Relaxed structures: Sc3Co2Zn

Films of Sc3Co2Zn with (101) faces were cut to different thicknesses. Each has the bulk's composition, and bare surfaces. Indices refer to the conventional cell of the ordered crystal (P4/mmm). The in-plane lattice was held at the bulk's, and all atoms relaxed.

Sc3Co2Zn (P4/mmm), relaxed in PBEsol (GPAW):
{"group": "P4/mmm", "cell": {"a": 3.093, "c": 9.842}, "sites": [["Co", "2h", 0.5, 0.5, 0.1597], ["Sc", "1a", 0, 0, 0], ["Sc", "2g", 0, 0, 0.3115], ["Zn", "1d", 0.5, 0.5, 0.5]]}

The (101) surface of Sc3Co2Zn (P4/mmm), 5.9 Å film, spin-polarized, relaxed in PBEsol (GPAW):
12
Lattice="10.3171 0 0 0 3.0928 0 0 0 17.9605" pbc="T T F"
Sc 6.563 0 6.583
Zn 3.941 1.546 7.042
Co 1.321 1.546 7.113
Sc 9.616 0 7.579
Co 7.49 1.546 8.321
Sc 2.16 0 8.756
Sc 5.373 0 9.205
Co 0.044 1.546 9.639
Sc 8.234 0 10.381
Co 6.212 1.546 10.847
Zn 3.593 1.546 10.918
Sc 0.97 0 11.377

The (101) surface of Sc3Co2Zn (P4/mmm), 8.9 Å film, relaxed in PBEsol (GPAW):
18
Lattice="10.3171 0 0 0 3.0928 0 0 0 20.9117" pbc="T T F"
Sc 6.505 0 6.705
Co 1.127 1.546 6.943
Zn 4.112 1.546 7.262
Sc 9.527 0 7.527
Co 7.443 1.546 8.438
Sc 2.099 0 8.504
Sc 5.502 0 9.478
Co 0.116 1.546 9.507
Sc 8.461 0 10.456
Zn 3.303 1.546 10.456
Sc 1.103 0 11.434
Co 6.489 1.546 11.405
Sc 4.506 0 12.407
Co 9.479 1.546 12.473
Sc 7.395 0 13.385
Zn 2.493 1.546 13.65
Co 5.478 1.546 13.969
Sc 0.1 0 14.207

The (101) surface of Sc3Co2Zn (P4/mmm), 11.8 Å film, relaxed in PBEsol (GPAW):
24
Lattice="10.3171 0 0 0 3.0928 0 0 0 23.863" pbc="T T F"
Sc 6.464 0 6.694
Co 1.235 1.546 6.95
Zn 4.002 1.546 7.107
Sc 9.554 0 7.479
Co 7.444 1.546 8.401
Sc 2.132 0 8.555
Co 0.049 1.546 9.437
Sc 5.467 0 9.472
Sc 8.413 0 10.417
Zn 3.324 1.546 10.613
Sc 1.005 0 11.349
Co 6.481 1.546 11.439
Co 9.513 1.546 12.424
Sc 4.672 0 12.514
Zn 2.354 1.546 13.25
Sc 7.582 0 13.446
Sc 0.21 0 14.391
Co 5.629 1.546 14.426
Sc 3.546 0 15.308
Co 8.551 1.546 15.462
Sc 6.44 0 16.384
Zn 1.675 1.546 16.756
Co 4.442 1.546 16.913
Sc 9.531 0 17.169
